Relaxed structures from a DFT study of Ta on Hf's site in HfO2 (Pca21)

They can include metastable forms and reference structures, such as a clean host or a free molecule. Learned potentials proposed many of the starting structures, and made any amorphous part.

A periodic cell (Hf31O64Ta, charge -2, atomic moments summing to 0.8 μB), relaxed in r2SCAN:
96
Lattice="10.4923 0 0 5.2462 -10.0601 0 5.2462 0 -10.1175" pbc="T T T"
Hf 15.89 -3.875 -10.108
Hf 10.647 -3.827 -10.106
Hf 13.161 -6.26 -10.031
Ta 10.698 -8.326 -9.608
O 14.518 -9.857 -8.872
O 19.772 -9.835 -8.888
O 9.266 -4.817 -8.872
O 11.897 -0.174 -8.887
O 6.634 -0.087 -8.885
O 17.17 -5.236 -8.84
O 11.95 -5.079 -8.793
O 14.548 -4.851 -8.83
O 8.684 -7.294 -8.433
O 16.442 -7.876 -8.308
O 5.954 -2.843 -8.305
O 11.201 -2.811 -8.31
O 8.549 -2.141 -8.295
O 13.838 -2.136 -8.308
O 13.744 -7.169 -8.2
Hf 18.2 -8.911 -7.632
Hf 10.398 -6.208 -7.601
Hf 15.573 -6.191 -7.572
Hf 7.711 -3.85 -7.591
Hf 12.987 -3.801 -7.552
Hf 10.308 -1.16 -7.609
Hf 5.101 -1.117 -7.637
Hf 12.948 -8.914 -7.517
O 11.01 -8.183 -7.531
O 9.096 -9.869 -6.352
O 11.728 -0.194 -6.375
O 14.369 -9.882 -6.334
O 6.458 -5.215 -6.323
O 11.746 -5.235 -6.295
O 9.089 -4.849 -6.345
O 14.349 -4.82 -6.313
O 6.529 -0.303 -6.305
O 7.193 -7.878 -5.835
O 15.061 -7.18 -5.77
O 7.189 -2.896 -5.755
O 12.409 -2.853 -5.755
O 4.545 -2.17 -5.806
O 9.8 -2.186 -5.796
O 12.531 -7.971 -5.575
O 9.788 -7.119 -5.623
Hf 10.691 -8.856 -5.131
Hf 15.927 -8.893 -5.094
Hf 5.426 -3.836 -5.056
Hf 13.308 -1.157 -5.075
Hf 8.043 -6.207 -5.034
Hf 13.3 -6.188 -5.031
Hf 10.663 -3.869 -5.035
Hf 8.06 -1.193 -5.044
O 11.899 -0.162 -3.876
O 9.287 -9.866 -3.836
O 14.542 -9.866 -3.837
O 6.66 -5.2 -3.777
O 11.908 -5.208 -3.777
O 9.281 -4.849 -3.781
O 14.533 -4.833 -3.8
O 6.66 -0.194 -3.796
O 5.946 -7.876 -3.318
O 3.319 -2.165 -3.267
O 8.575 -2.214 -3.278
O 11.146 -7.901 -3.217
O 8.516 -7.196 -3.187
O 13.808 -7.171 -3.232
O 11.182 -2.854 -3.237
O 5.935 -2.844 -3.247
Hf 7.628 -8.933 -2.525
Hf 12.934 -8.88 -2.548
Hf 5.072 -6.21 -2.546
Hf 10.261 -6.235 -2.496
Hf 7.696 -3.858 -2.502
Hf 12.918 -3.831 -2.515
Hf 5.07 -1.142 -2.547
Hf 10.31 -1.137 -2.486
O 14.186 -10.015 -1.39
O 1.352 -0.382 -1.395
O 9.086 -9.828 -1.28
O 11.666 -5.235 -1.258
O 3.815 -4.838 -1.283
O 6.399 -0.17 -1.275
O 6.404 -5.217 -1.231
O 9.027 -4.851 -1.24
O 7.043 -7.925 -0.75
O 4.47 -7.241 -0.846
O 12.375 -7.869 -0.731
O 9.712 -7.2 -0.658
O 1.932 -2.918 -0.669
O 7.138 -2.83 -0.735
O 4.508 -2.156 -0.733
O 9.784 -2.205 -0.713
Hf 10.646 -8.881 -0.02
Hf 13.291 -6.182 -0.033
Hf 2.743 -1.13 -0.036
Hf 8.046 -1.15 -0.027

A periodic cell (Hf31O64Ta, charge -4, atomic moments summing to 0.8 μB), relaxed in r2SCAN:
96
Lattice="10.4923 0 0 5.2462 -10.0601 0 5.2462 0 -10.1175" pbc="T T T"
Hf 10.652 -3.825 -10.109
Hf 13.045 -6.471 -9.834
Ta 10.927 -8.424 -9.691
O 14.502 -9.881 -8.899
O 19.713 -9.792 -8.897
O 17.141 -5.215 -8.855
O 9.26 -4.811 -8.883
O 6.594 -0.238 -8.853
O 11.865 -0.174 -8.895
O 11.909 -5.078 -8.789
O 14.526 -4.821 -8.817
O 16.381 -7.897 -8.287
O 5.936 -2.863 -8.266
O 11.213 -2.809 -8.304
O 8.561 -2.162 -8.307
O 13.826 -2.123 -8.289
O 8.494 -7.138 -8.236
O 13.781 -7.076 -7.978
Hf 12.918 -8.88 -7.569
Hf 18.19 -8.895 -7.637
O 10.967 -8.246 -7.562
Hf 10.371 -6.272 -7.631
Hf 15.591 -6.157 -7.564
Hf 7.705 -3.851 -7.6
Hf 12.989 -3.824 -7.57
Hf 10.303 -1.159 -7.622
Hf 5.084 -1.103 -7.643
O 9.091 -9.876 -6.356
O 14.385 -9.884 -6.359
O 11.742 -0.213 -6.393
O 11.758 -5.253 -6.307
O 6.485 -5.215 -6.311
O 9.106 -4.825 -6.349
O 14.377 -4.784 -6.291
O 6.529 -0.3 -6.295
O 7.202 -7.909 -5.805
O 12.421 -2.869 -5.757
O 4.561 -2.164 -5.771
O 9.813 -2.183 -5.791
O 15.1 -7.148 -5.722
O 7.203 -2.893 -5.747
O 12.523 -7.959 -5.571
O 9.806 -7.125 -5.644
Hf 10.705 -8.856 -5.141
Hf 15.918 -8.902 -5.133
Hf 8.062 -6.202 -5.064
Hf 10.672 -3.889 -5.057
Hf 8.069 -1.18 -5.054
Hf 13.313 -1.172 -5.087
Hf 13.33 -6.192 -5.042
Hf 5.444 -3.837 -5.033
O 9.3 -9.878 -3.858
O 11.887 -0.198 -3.891
O 14.543 -9.871 -3.848
O 6.696 -5.203 -3.772
O 11.924 -5.207 -3.786
O 9.297 -4.867 -3.813
O 14.564 -4.849 -3.775
O 6.669 -0.188 -3.792
O 5.924 -7.894 -3.398
O 8.551 -7.201 -3.251
O 3.314 -2.171 -3.258
O 8.579 -2.217 -3.273
O 11.144 -7.899 -3.192
O 13.804 -7.17 -3.225
O 11.184 -2.867 -3.23
O 5.942 -2.833 -3.241
Hf 7.631 -8.907 -2.598
Hf 5.069 -1.143 -2.55
Hf 12.928 -8.864 -2.542
Hf 5.113 -6.266 -2.501
Hf 10.245 -6.215 -2.472
Hf 7.716 -3.874 -2.473
Hf 12.934 -3.858 -2.509
Hf 10.31 -1.146 -2.489
O 14.171 -10.023 -1.413
O 1.319 -0.31 -1.382
O 9.061 -9.82 -1.307
O 11.714 -5.264 -1.257
O 3.828 -4.84 -1.266
O 9.153 -4.745 -1.302
O 6.382 -0.162 -1.278
O 6.402 -5.162 -1.235
O 6.983 -7.769 -1.069
O 4.444 -7.278 -0.842
O 12.366 -7.888 -0.689
O 1.919 -2.902 -0.687
O 7.152 -2.809 -0.725
O 9.808 -2.155 -0.667
O 4.508 -2.148 -0.738
O 9.669 -7.199 -0.637
Hf 10.617 -8.874 -0.024
Hf 13.33 -6.213 -0.005
Hf 10.632 -3.894 0
Hf 2.73 -1.117 -0.049
Hf 8.048 -1.122 -0.015

A periodic cell (Hf63O128Ta, charge +1), relaxed in r2SCAN:
192
Lattice="0 10.0601 10.1175 0 10.0601 -10.1175 -10.4923 10.0601 0" pbc="T T T"
O -1.143 10.279 -8.887
O -9.078 19.958 -8.878
O -3.829 14.903 -8.847
O -6.452 15.277 -8.846
O -1.926 12.925 -8.29
O -7.164 17.949 -8.301
Hf -0.165 8.879 -7.575
Hf -2.806 11.252 -7.561
Hf -5.427 13.916 -7.571
Hf -8.04 16.258 -7.576
O -1.418 10.242 -6.339
O -4.041 14.904 -6.318
O -6.663 15.277 -6.317
O -9.282 19.936 -6.334
O -0.705 7.888 -5.78
O -3.336 12.237 -5.769
O -5.957 12.914 -5.767
O -0.711 12.906 -5.786
O -8.577 17.266 -5.775
O -3.329 17.264 -5.771
O -5.95 17.946 -5.772
O -8.591 22.307 -5.811
Hf -2.453 8.888 -5.05
Hf -7.697 13.916 -5.052
Hf -10.319 16.27 -5.053
Hf -10.319 21.291 -5.051
Hf -5.078 11.231 -5.045
Hf -2.45 13.918 -5.046
Hf -5.074 16.263 -5.045
Hf -7.692 18.943 -5.047
O -1.202 5.22 -3.79
O -3.832 9.871 -3.788
O -6.457 10.249 -3.785
O -1.208 10.243 -3.798
O -9.083 14.897 -3.787
O -3.831 14.901 -3.789
O -6.455 15.272 -3.788
O -1.207 15.276 -3.791
O -9.074 19.932 -3.798
O -3.83 19.933 -3.79
O -6.45 20.303 -3.79
O -9.076 24.962 -3.793
O -9.782 22.294 -3.254
O -1.915 7.879 -3.249
O -4.544 12.232 -3.24
O -7.172 12.917 -3.234
O -1.916 12.911 -3.247
O -9.783 17.26 -3.242
O -4.539 17.262 -3.241
O -7.16 17.942 -3.244
O -1.92 17.951 -3.234
O -7.161 22.967 -3.25
Hf -0.159 3.868 -2.547
Hf -2.793 6.201 -2.512
Hf -5.417 8.88 -2.522
Hf -0.174 8.884 -2.522
Hf -8.034 11.234 -2.528
Hf -2.797 11.233 -2.518
Hf -5.417 13.916 -2.517
Hf -0.172 13.911 -2.519
Hf -8.038 16.267 -2.518
Hf -2.799 16.258 -2.52
Hf -5.416 18.945 -2.518
Hf -8.042 21.289 -2.518
O -1.412 5.158 -1.257
O -4.047 9.871 -1.258
O -6.686 10.23 -1.259
O -1.419 10.238 -1.262
O -9.285 14.875 -1.253
O -4.043 14.903 -1.257
O -6.662 15.275 -1.259
O -1.417 15.276 -1.261
O -9.286 19.926 -1.26
O -4.023 19.932 -1.26
O -6.657 20.305 -1.259
O -9.287 24.967 -1.262
O -0.668 2.77 -0.67
O -3.321 7.194 -0.709
O -5.947 7.883 -0.711
O -0.712 7.867 -0.723
O -8.606 12.195 -0.663
O -3.335 12.236 -0.714
O -5.976 12.9 -0.719
O -0.707 12.911 -0.715
O -8.573 17.251 -0.71
O -3.327 17.265 -0.712
O -5.95 17.945 -0.714
O -0.71 17.95 -0.721
O -8.576 22.293 -0.718
O -3.318 22.298 -0.715
O -5.95 22.973 -0.713
O -8.586 27.344 -0.733
Hf -2.476 3.858 0.03
Hf -5.073 6.201 0.009
Hf -7.678 8.866 0.022
Hf -2.448 8.883 0.013
Ta -10.313 11.233 -0.005
Hf -5.069 11.232 0.014
Hf -7.69 13.924 0.019
Hf -2.447 13.914 0.012
Hf -10.316 16.26 0.014
Hf -5.073 16.265 0.012
Hf -7.693 18.942 0.011
Hf -2.45 18.94 0.005
Hf -10.317 21.292 0.011
Hf -5.07 21.293 0.011
Hf -7.698 23.971 0.011
Hf -10.321 26.321 0.005
O -1.204 5.211 1.269
O -3.825 9.872 1.271
O -6.445 10.244 1.273
O -1.202 10.243 1.27
O -9.078 14.896 1.274
O -3.827 14.907 1.271
O -6.455 15.268 1.266
O -1.206 15.286 1.271
O -9.07 19.932 1.273
O -3.802 19.948 1.272
O -6.441 20.302 1.27
O -9.076 24.968 1.266
O -9.818 12.213 1.735
O -4.54 7.201 1.817
O -1.914 7.885 1.819
O -4.542 12.235 1.815
O -7.173 12.915 1.819
O -1.916 12.918 1.818
O -9.787 17.261 1.814
O -4.535 17.269 1.814
O -7.159 17.943 1.817
O -1.916 17.971 1.813
O -9.786 22.294 1.818
O -4.544 22.3 1.815
O -7.167 22.975 1.819
O -9.778 27.332 1.807
Hf -0.177 3.86 2.54
Hf -2.795 6.21 2.545
Hf -5.408 8.884 2.543
Hf -0.169 8.885 2.543
Hf -8.025 11.228 2.536
Hf -2.793 11.235 2.539
Hf -5.414 13.917 2.545
Hf -0.172 13.915 2.538
Hf -8.043 16.266 2.542
Hf -2.794 16.27 2.539
Hf -5.416 18.945 2.545
Hf -8.043 21.293 2.544
O -1.414 5.211 3.794
O -4.038 9.875 3.801
O -6.663 10.247 3.796
O -1.416 10.249 3.802
O -9.289 14.903 3.797
O -4.038 14.907 3.799
O -6.664 15.275 3.798
O -1.417 15.278 3.8
O -9.288 19.931 3.81
O -4.044 19.937 3.801
O -6.665 20.304 3.801
O -9.286 24.965 3.798
O -0.708 7.885 4.35
O -3.328 12.235 4.347
O -5.954 12.913 4.344
O -8.576 17.262 4.344
O -3.329 17.268 4.342
O -5.952 17.945 4.349
O -0.703 12.918 4.353
O -8.577 22.291 4.354
Hf -2.453 8.887 5.068
Hf -5.072 11.235 5.072
Hf -7.697 13.914 5.067
Hf -2.45 13.916 5.069
Hf -10.32 16.261 5.065
Hf -5.071 16.264 5.072
Hf -7.696 18.941 5.069
Hf -10.321 21.294 5.073
O -1.209 10.245 6.336
O -3.824 14.903 6.332
O -6.451 15.274 6.326
O -9.072 19.925 6.351
O -4.532 12.236 6.877
O -1.905 12.918 6.89
O -9.786 17.261 6.869
O -4.535 17.259 6.88
O -7.159 17.941 6.872
O -9.781 22.292 6.884
Hf -0.182 8.869 7.588
Hf -2.799 11.239 7.594
Hf -5.422 13.916 7.598
Hf -8.04 16.257 7.591
O -1.385 10.286 8.882
O -4.044 14.9 8.861
O -6.666 15.276 8.859
O -9.345 19.984 8.886

A periodic cell (Hf63O128Ta, charge -1, atomic moments summing to 1.6 μB), relaxed in r2SCAN:
192
Lattice="0 10.0601 10.1175 0 10.0601 -10.1175 -10.4923 10.0601 0" pbc="T T T"
O -3.832 14.908 -8.853
O -6.454 15.276 -8.853
O -1.264 10.264 -8.825
O -9.098 19.864 -8.802
O -1.924 12.93 -8.282
O -7.16 17.94 -8.293
Hf -0.181 8.9 -7.592
Hf -2.795 11.226 -7.59
Hf -5.415 13.918 -7.587
Hf -8.05 16.267 -7.58
O -1.419 10.249 -6.309
O -4.041 14.904 -6.322
O -6.667 15.274 -6.323
O -9.293 19.934 -6.303
O -0.706 7.885 -5.768
O -3.327 12.233 -5.768
O -5.949 12.917 -5.783
O -0.701 12.92 -5.769
O -8.573 17.263 -5.77
O -3.328 17.267 -5.776
O -5.95 17.949 -5.77
O -8.576 22.296 -5.774
Hf -2.444 8.883 -5.051
Hf -5.074 11.239 -5.051
Hf -2.449 13.915 -5.054
Hf -5.071 16.265 -5.053
Hf -7.7 18.949 -5.054
Hf -7.699 13.911 -5.046
Hf -10.32 16.262 -5.046
Hf -10.32 21.294 -5.049
O -1.202 5.211 -3.784
O -3.826 9.875 -3.794
O -6.45 10.242 -3.798
O -1.204 10.248 -3.785
O -9.06 14.921 -3.794
O -3.823 14.908 -3.792
O -6.443 15.281 -3.794
O -1.203 15.277 -3.79
O -9.072 19.938 -3.786
O -3.826 19.936 -3.793
O -6.451 20.31 -3.793
O -9.073 24.968 -3.79
O -7.146 12.911 -3.261
O -1.909 17.945 -3.254
O -1.919 7.887 -3.24
O -4.535 12.235 -3.244
O -1.915 12.917 -3.245
O -9.786 17.273 -3.245
O -4.538 17.267 -3.246
O -7.162 17.952 -3.245
O -9.786 22.297 -3.242
O -7.165 22.98 -3.247
Hf -0.174 3.834 -2.493
Hf -2.794 6.199 -2.52
Hf -5.421 8.895 -2.521
Hf -0.172 8.887 -2.519
Hf -8.067 11.248 -2.508
Hf -2.796 11.235 -2.523
Hf -5.419 13.915 -2.524
Hf -0.172 13.921 -2.522
Hf -8.042 16.267 -2.523
Hf -2.789 16.273 -2.518
Hf -5.416 18.949 -2.524
Hf -8.041 21.299 -2.521
O -1.418 5.238 -1.253
O -4.032 9.872 -1.264
O -6.639 10.266 -1.265
O -1.416 10.251 -1.262
O -9.288 14.928 -1.266
O -4.038 14.906 -1.265
O -6.661 15.283 -1.266
O -1.417 15.273 -1.264
O -9.287 19.938 -1.263
O -4.044 19.934 -1.265
O -6.665 20.307 -1.265
O -9.287 24.957 -1.261
O -8.559 12.277 -0.777
O -0.724 2.881 -0.722
O -3.332 7.207 -0.716
O -5.954 7.887 -0.718
O -0.705 7.895 -0.711
O -3.328 12.234 -0.717
O -5.94 12.929 -0.713
O -0.707 12.915 -0.717
O -8.578 17.274 -0.716
O -3.33 17.269 -0.715
O -5.953 17.948 -0.716
O -0.705 17.934 -0.719
O -8.575 22.294 -0.714
O -3.335 22.287 -0.714
O -5.955 22.974 -0.721
O -8.56 27.298 -0.69
Hf -2.429 3.838 0.009
Hf -5.073 6.202 0.008
Hf -7.696 8.897 0.004
Hf -2.453 8.887 0.006
Ta -10.278 11.202 0.021
Hf -5.08 11.237 -0.001
Hf -7.704 13.92 0
Hf -2.453 13.918 0.005
Hf -10.324 16.266 0.007
Hf -5.07 16.267 0.005
Hf -7.698 18.948 0.007
Hf -2.438 18.958 0.011
Hf -10.322 21.295 0.006
Hf -5.074 21.293 0.004
Hf -7.694 23.979 0.005
Hf -10.316 26.327 0.014
O -1.203 5.221 1.274
O -3.835 9.876 1.265
O -6.464 10.248 1.262
O -1.21 10.248 1.264
O -9.076 14.906 1.266
O -3.831 14.903 1.265
O -6.451 15.284 1.268
O -1.209 15.269 1.265
O -9.08 19.933 1.263
O -3.852 19.922 1.263
O -6.461 20.309 1.264
O -9.076 24.953 1.269
O -4.54 7.208 1.814
O -1.92 7.886 1.812
O -9.768 12.239 1.807
O -4.542 12.233 1.813
O -7.16 12.913 1.804
O -1.919 12.913 1.807
O -9.786 17.267 1.816
O -4.544 17.261 1.819
O -7.165 17.948 1.814
O -1.915 17.937 1.808
O -9.79 22.293 1.809
O -4.54 22.294 1.809
O -7.16 22.975 1.806
O -9.802 27.304 1.83
Hf -0.173 3.848 2.535
Hf -2.796 6.199 2.534
Hf -5.427 8.886 2.537
Hf -0.176 8.886 2.534
Hf -8.059 11.231 2.528
Hf -2.8 11.235 2.536
Hf -5.425 13.915 2.531
Hf -0.173 13.916 2.536
Hf -8.045 16.265 2.537
Hf -2.796 16.265 2.535
Hf -5.42 18.949 2.533
Hf -8.041 21.295 2.53
O -1.417 5.221 3.801
O -4.044 9.875 3.794
O -6.667 10.248 3.794
O -1.421 10.243 3.79
O -9.289 14.908 3.799
O -4.043 14.904 3.794
O -6.666 15.277 3.795
O -1.421 15.278 3.796
O -9.285 19.932 3.79
O -4.041 19.934 3.796
O -6.664 20.306 3.792
O -9.292 24.962 3.799
O -0.704 7.888 4.338
O -3.333 12.238 4.339
O -5.954 12.918 4.342
O -0.715 12.912 4.325
O -8.573 17.268 4.346
O -3.33 17.264 4.343
O -5.955 17.947 4.343
O -8.572 22.299 4.318
Hf -2.446 8.887 5.069
Hf -5.073 11.237 5.065
Hf -7.699 13.918 5.065
Hf -2.445 13.915 5.069
Hf -10.319 16.272 5.072
Hf -5.074 16.266 5.066
Hf -7.698 18.955 5.074
Hf -10.316 21.3 5.055
O -1.202 10.255 6.319
O -3.829 14.905 6.322
O -6.451 15.278 6.325
O -9.087 19.946 6.322
O -9.77 22.334 6.805
O -4.542 12.235 6.87
O -1.919 12.909 6.862
O -9.785 17.271 6.88
O -4.54 17.268 6.871
O -7.165 17.949 6.876
Hf -0.166 8.909 7.613
Hf -2.786 11.23 7.599
Hf -5.414 13.917 7.595
Hf -8.047 16.273 7.606
O -1.426 10.222 8.838
O -4.04 14.905 8.852
O -6.66 15.275 8.851
O -9.205 19.856 8.86

A periodic cell (Hf63O128Ta, charge -3), relaxed in r2SCAN:
192
Lattice="0 10.0601 10.1175 0 10.0601 -10.1175 -10.4923 10.0601 0" pbc="T T T"
O -1.227 10.285 -8.884
O -3.837 14.889 -8.854
O -6.457 15.285 -8.854
O -9.13 19.973 -8.892
O -1.863 12.869 -8.362
O -7.183 17.96 -8.288
Hf -0.165 8.938 -7.629
Hf -2.784 11.211 -7.614
Hf -5.422 13.917 -7.592
Hf -8.047 16.277 -7.576
O -10.046 21.95 -7.509
O -1.416 10.232 -6.339
O -4.044 14.899 -6.328
O -6.669 15.259 -6.33
O -9.214 19.811 -6.308
O -0.701 7.884 -5.777
O -3.311 12.236 -5.777
O -5.951 12.911 -5.788
O -3.333 17.252 -5.785
O -5.952 17.928 -5.781
O -8.55 17.219 -5.744
O -0.703 13.01 -5.597
O -8.462 22.209 -5.558
Hf -2.433 8.894 -5.061
Hf -5.068 11.246 -5.054
Hf -7.693 18.937 -5.054
Hf -10.297 21.322 -5.146
Hf -7.709 13.901 -5.047
Hf -2.454 13.932 -5.039
Hf -5.079 16.248 -5.046
Hf -10.313 16.275 -5.042
O -1.198 5.204 -3.796
O -3.828 9.88 -3.804
O -6.452 10.224 -3.823
O -1.204 10.268 -3.827
O -9.066 14.896 -3.775
O -3.846 14.915 -3.782
O -6.459 15.241 -3.806
O -1.213 15.285 -3.793
O -9.092 19.919 -3.8
O -3.829 19.928 -3.798
O -6.462 20.3 -3.793
O -9.073 24.96 -3.777
O -1.923 7.894 -3.252
O -7.175 12.88 -3.259
O -4.558 17.268 -3.252
O -1.924 17.907 -3.295
O -4.569 12.23 -3.225
O -1.968 12.95 -3.185
O -9.801 17.263 -3.24
O -7.178 17.927 -3.226
O -9.825 22.271 -3.208
O -7.176 23.007 -3.179
Hf -0.169 8.902 -2.555
Hf -8.118 11.177 -2.557
Hf -8.072 21.3 -2.554
Hf -0.157 3.811 -2.524
Hf -2.789 6.202 -2.525
Hf -5.428 8.896 -2.531
Hf -2.808 11.244 -2.531
Hf -5.504 13.91 -2.46
Hf -0.186 13.907 -2.538
Hf -8.041 16.23 -2.475
Hf -2.807 16.266 -2.523
Hf -5.437 18.941 -2.515
O -1.548 20.143 -1.383
O -1.432 5.217 -1.275
O -4.035 9.863 -1.275
O -6.637 10.288 -1.284
O -1.425 10.253 -1.285
O -6.61 15.344 -1.288
O -1.426 15.274 -1.266
O -9.303 19.938 -1.279
O -4.105 19.951 -1.264
O -6.7 20.318 -1.274
O -9.299 24.941 -1.26
O -9.33 14.901 -1.229
O -4.045 14.865 -1.246
O -8.792 12.216 -0.92
O -0.787 2.799 -0.82
O -3.337 7.206 -0.721
O -5.967 7.897 -0.733
O -0.715 7.891 -0.724
O -3.363 12.233 -0.707
O -0.721 12.92 -0.709
O -8.588 17.279 -0.714
O -3.353 17.262 -0.734
O -0.705 17.909 -0.713
O -5.956 17.967 -0.691
O -8.58 22.292 -0.711
O -3.351 22.3 -0.725
O -5.954 22.993 -0.703
O -8.546 27.258 -0.662
O -6.081 12.897 -0.625
Hf -2.435 3.861 -0.011
Hf -5.088 6.217 0
Hf -7.74 8.927 -0.031
Hf -2.453 8.89 -0.011
Hf -5.099 11.228 -0.006
Hf -2.464 13.922 -0.005
Hf -5.122 16.225 -0.003
Hf -10.323 16.265 0.017
Hf -2.448 18.948 -0.015
Hf -7.705 18.952 -0.008
Hf -10.325 21.299 -0.012
Hf -5.086 21.304 -0.007
Hf -7.705 23.983 -0.004
Hf -10.313 26.32 0.011
Hf -7.918 13.646 0.28
Ta -10.184 11.736 0.493
O -1.232 5.228 1.246
O -6.471 10.25 1.245
O -1.219 10.251 1.24
O -9.083 19.948 1.235
O -3.845 9.876 1.253
O -3.824 14.916 1.27
O -9.066 15.013 1.341
O -6.451 15.271 1.301
O -1.211 15.277 1.263
O -3.843 19.927 1.253
O -6.457 20.319 1.255
O -9.077 24.956 1.278
O -4.55 7.202 1.801
O -1.933 7.889 1.799
O -4.58 12.236 1.825
O -1.936 12.918 1.804
O -9.779 17.299 1.816
O -4.544 17.267 1.823
O -7.166 17.973 1.816
O -1.906 17.96 1.812
O -9.799 22.295 1.8
O -4.527 22.295 1.812
O -7.16 22.978 1.797
O -9.794 27.328 1.828
O -7.203 13.013 2.129
Hf -0.107 3.822 2.526
Hf -2.792 6.192 2.524
Hf -5.437 8.893 2.526
Hf -0.184 8.887 2.513
Hf -2.816 11.235 2.524
Hf -0.18 13.92 2.531
Hf -2.791 16.287 2.53
Hf -5.411 18.956 2.52
Hf -8.043 21.295 2.509
Hf -8.082 11.23 2.575
Hf -5.395 13.949 2.571
Hf -8.002 16.286 2.56
O -9.279 19.925 3.741
O -1.41 5.223 3.773
O -4.026 9.86 3.784
O -6.609 10.24 3.796
O -1.422 10.242 3.761
O -9.234 14.876 3.829
O -4.014 14.923 3.807
O -6.62 15.32 3.831
O -1.417 15.285 3.789
O -4.036 19.941 3.785
O -6.66 20.316 3.775
O -9.299 24.953 3.803
O -0.699 7.88 4.321
O -3.325 12.23 4.328
O -0.722 12.913 4.304
O -3.327 17.275 4.343
O -5.943 17.956 4.332
O -8.574 22.293 4.291
O -5.882 12.969 4.442
O -8.575 17.262 4.36
Hf -7.689 18.951 5.044
Hf -10.332 21.278 5.008
Hf -2.445 8.874 5.059
Hf -5.07 11.226 5.065
Hf -7.667 13.917 5.085
Hf -2.443 13.916 5.059
Hf -10.318 16.251 5.069
Hf -5.069 16.274 5.072
O -9.098 19.939 6.234
O -1.203 10.244 6.276
O -3.823 14.912 6.325
O -6.446 15.285 6.343
O -9.798 22.301 6.745
O -1.932 12.91 6.836
O -4.558 12.223 6.881
O -9.796 17.251 6.884
O -4.54 17.273 6.875
O -7.167 17.941 6.856
Hf -0.184 8.906 7.624
Hf -2.788 11.226 7.597
Hf -5.416 13.91 7.596
Hf -8.056 16.275 7.606
O -9.128 19.722 8.713
O -4.046 14.913 8.853
O -6.663 15.278 8.856
